Relaxed structures: Ta4Nb3C7

Biaxial strain was applied to Ta4Nb3C7 in the (0001) plane. Positive strain is tensile. Indices refer to the conventional cell of the ordered crystal (R3m). On the cubic axes of the simpler crystal in which Nb and Ta aren't told apart, (0001) is of the type {111}. The atoms and the rest of the lattice relaxed, so that the only stress is the imposed one.

Ta4Nb3C7 (R3m), relaxed in r2SCAN+rVV10 (VASP):
{"group": "R3m", "cell": {"a": 3.159, "c": 54.172}, "sites": [["C", "3a", 0, 0, 0.0711], ["C", "3a", 0, 0, 0.2143], ["C", "3a", 0, 0, 0.3574], ["C", "3a", 0, 0, 0.5004], ["C", "3a", 0, 0, 0.6424], ["C", "3a", 0, 0, 0.7858], ["C", "3a", 0, 0, 0.9285], ["Nb", "3a", 0, 0, 0.1428], ["Nb", "3a", 0, 0, 0.4287], ["Nb", "3a", 0, 0, 0.9999], ["Ta", "3a", 0, 0, 0.2858], ["Ta", "3a", 0, 0, 0.5714], ["Ta", "3a", 0, 0, 0.7142], ["Ta", "3a", 0, 0, 0.8572]]}

Ta4Nb3C7 (R3m), -2% biaxial strain in the (0001) plane, relaxed in PBEsol (VASP):
{"group": "R3m", "cell": {"a": 3.081, "c": 54.692}, "sites": [["C", "3a", 0, 0, 0.0712], ["C", "3a", 0, 0, 0.2143], ["C", "3a", 0, 0, 0.3574], ["C", "3a", 0, 0, 0.5002], ["C", "3a", 0, 0, 0.6426], ["C", "3a", 0, 0, 0.7857], ["C", "3a", 0, 0, 0.9286], ["Nb", "3a", 0, 0, 0.1428], ["Nb", "3a", 0, 0, 0.4286], ["Nb", "3a", 0, 0, 0.9999], ["Ta", "3a", 0, 0, 0.2858], ["Ta", "3a", 0, 0, 0.5714], ["Ta", "3a", 0, 0, 0.7143], ["Ta", "3a", 0, 0, 0.8571]]}

Ta4Nb3C7 (R3m), -1% biaxial strain in the (0001) plane, relaxed in PBEsol (VASP):
{"group": "R3m", "cell": {"a": 3.112, "c": 54.29}, "sites": [["C", "3a", 0, 0, 0.0712], ["C", "3a", 0, 0, 0.2143], ["C", "3a", 0, 0, 0.3574], ["C", "3a", 0, 0, 0.5003], ["C", "3a", 0, 0, 0.6426], ["C", "3a", 0, 0, 0.7857], ["C", "3a", 0, 0, 0.9286], ["Nb", "3a", 0, 0, 0.1428], ["Nb", "3a", 0, 0, 0.4287], ["Nb", "3a", 0, 0, 0.9999], ["Ta", "3a", 0, 0, 0.2858], ["Ta", "3a", 0, 0, 0.5714], ["Ta", "3a", 0, 0, 0.7142], ["Ta", "3a", 0, 0, 0.8571]]}

Ta4Nb3C7 (R3m), +1% biaxial strain in the (0001) plane, relaxed in PBEsol (VASP):
{"group": "R3m", "cell": {"a": 3.175, "c": 53.506}, "sites": [["C", "3a", 0, 0, 0.0712], ["C", "3a", 0, 0, 0.2143], ["C", "3a", 0, 0, 0.3574], ["C", "3a", 0, 0, 0.5003], ["C", "3a", 0, 0, 0.6426], ["C", "3a", 0, 0, 0.7857], ["C", "3a", 0, 0, 0.9286], ["Nb", "3a", 0, 0, 0.1428], ["Nb", "3a", 0, 0, 0.4287], ["Nb", "3a", 0, 0, 0.9999], ["Ta", "3a", 0, 0, 0.2858], ["Ta", "3a", 0, 0, 0.5714], ["Ta", "3a", 0, 0, 0.7142], ["Ta", "3a", 0, 0, 0.8572]]}

Ta4Nb3C7 (R3m), +2% biaxial strain in the (0001) plane, relaxed in PBEsol (VASP):
{"group": "R3m", "cell": {"a": 3.207, "c": 53.112}, "sites": [["C", "3a", 0, 0, 0.0712], ["C", "3a", 0, 0, 0.2143], ["C", "3a", 0, 0, 0.3574], ["C", "3a", 0, 0, 0.5003], ["C", "3a", 0, 0, 0.6425], ["C", "3a", 0, 0, 0.7857], ["C", "3a", 0, 0, 0.9286], ["Nb", "3a", 0, 0, 0.1427], ["Nb", "3a", 0, 0, 0.4288], ["Nb", "3a", 0, 0, 0.9999], ["Ta", "3a", 0, 0, 0.2858], ["Ta", "3a", 0, 0, 0.5714], ["Ta", "3a", 0, 0, 0.7142], ["Ta", "3a", 0, 0, 0.8572]]}

Ta4Nb3C7 (R3m), +2% biaxial strain in the (0001) plane, relaxed in r2SCAN+rVV10 (VASP):
{"group": "R3m", "cell": {"a": 3.223, "c": 53.425}, "sites": [["C", "3a", 0, 0, 0.071], ["C", "3a", 0, 0, 0.2143], ["C", "3a", 0, 0, 0.3575], ["C", "3a", 0, 0, 0.5005], ["C", "3a", 0, 0, 0.6424], ["C", "3a", 0, 0, 0.7858], ["C", "3a", 0, 0, 0.9285], ["Nb", "3a", 0, 0, 0.1427], ["Nb", "3a", 0, 0, 0.4288], ["Nb", "3a", 0, 0, 0.9999], ["Ta", "3a", 0, 0, 0.2858], ["Ta", "3a", 0, 0, 0.5714], ["Ta", "3a", 0, 0, 0.7141], ["Ta", "3a", 0, 0, 0.8572]]}

Ta4Nb3C7 (R3m), +2% biaxial strain in the (0001) plane, other dimensions held, relaxed in PBEsol (VASP):
{"group": "R3m", "cell": {"a": 3.207, "c": 53.898}, "sites": [["C", "3a", 0, 0, 0.0711], ["C", "3a", 0, 0, 0.2143], ["C", "3a", 0, 0, 0.3574], ["C", "3a", 0, 0, 0.5004], ["C", "3a", 0, 0, 0.6425], ["C", "3a", 0, 0, 0.7857], ["C", "3a", 0, 0, 0.9286], ["Nb", "3a", 0, 0, 0.1428], ["Nb", "3a", 0, 0, 0.4287], ["Nb", "3a", 0, 0, 0.9999], ["Ta", "3a", 0, 0, 0.2858], ["Ta", "3a", 0, 0, 0.5714], ["Ta", "3a", 0, 0, 0.7142], ["Ta", "3a", 0, 0, 0.8572]]}
